Relaxed structures: Fe7Co4Mn3

In Fe7Co4Mn3, every Mn atom was replaced by Pd or Pt. Each began in the structure of Fe7Co4Mn3, and the atoms and the lattice relaxed within its symmetry.

Fe7Co4Pt3 (P4/mmm), held on the lattice of Fe7Co4Mn3, spin-polarized, relaxed in PBE:
{"group": "P4/mmm", "cell": {"a": 2.833, "c": 19.912}, "sites": [["Co", "2h", 0.5, 0.5, 0.065], ["Co", "2h", 0.5, 0.5, 0.1956], ["Fe", "1a", 0, 0, 0], ["Fe", "2g", 0, 0, 0.1296], ["Fe", "2g", 0, 0, 0.2573], ["Fe", "2g", 0, 0, 0.4185], ["Pt", "1d", 0.5, 0.5, 0.5], ["Pt", "2h", 0.5, 0.5, 0.337]]}
